Relaxed structures: Ba2P

Films of Ba2P with (10-11) faces were cut to different thicknesses. Each has the bulk's composition, and bare surfaces. The in-plane lattice was held at the bulk's, and all atoms relaxed.

Ba2P (R-3m), relaxed in PBEsol (GPAW):
{"group": "R-3m", "cell": {"a": 4.575, "c": 23.922}, "sites": [["Ba", "6c", 0, 0, 0.262], ["P", "3a", 0, 0, 0]]}

The (10-11) surface of Ba2P (R-3m), 3.9 Å film, relaxed in PBEsol (GPAW):
3
Lattice="4.5751 0 0 -2.2876 8.0818 0 0 0 15.037" pbc="T T F"
Ba 2.288 6.838 6.976
P 2.288 0.659 7.518
Ba 0 2.562 8.061

The (10-11) surface of Ba2P (R-3m), 7.8 Å film, relaxed in PBEsol (GPAW):
6
Lattice="4.5751 0 0 -2.2876 8.0818 0 0 0 18.9425" pbc="T T F"
Ba 2.288 6.642 6.884
P 2.288 0.364 7.657
Ba 0 2.435 8.308
Ba 0 7.625 10.635
P 0 1.614 11.286
Ba 2.288 3.417 12.059

The (10-11) surface of Ba2P (R-3m), 11.7 Å film, relaxed in PBEsol (GPAW):
9
Lattice="4.5751 0 0 -2.2876 8.0818 0 0 0 22.8479" pbc="T T F"
Ba 2.288 6.589 6.801
P 2.288 0.284 7.652
Ba 0 2.3 8.44
Ba 0 7.405 10.601
P 0 1.318 11.424
Ba 2.288 3.314 12.247
Ba 0 0.337 14.408
P 2.288 2.353 15.196
Ba 0 4.13 16.047

The (10-11) surface of Ba2P (R-3m), 15.6 Å film, relaxed in PBEsol (GPAW):
12
Lattice="4.5751 0 0 -2.2876 8.0818 0 0 0 26.7534" pbc="T T F"
Ba 2.288 6.572 6.774
P 2.288 0.251 7.653
Ba 0 2.261 8.478
Ba 0 7.304 10.578
P 0 1.218 11.442
Ba 2.288 3.153 12.346
Ba 0 0.143 14.408
P 2.288 2.079 15.311
Ba 0 4.074 16.175
Ba 2.288 1.036 18.275
P 0 3.045 19.1
Ba 2.288 4.806 19.98
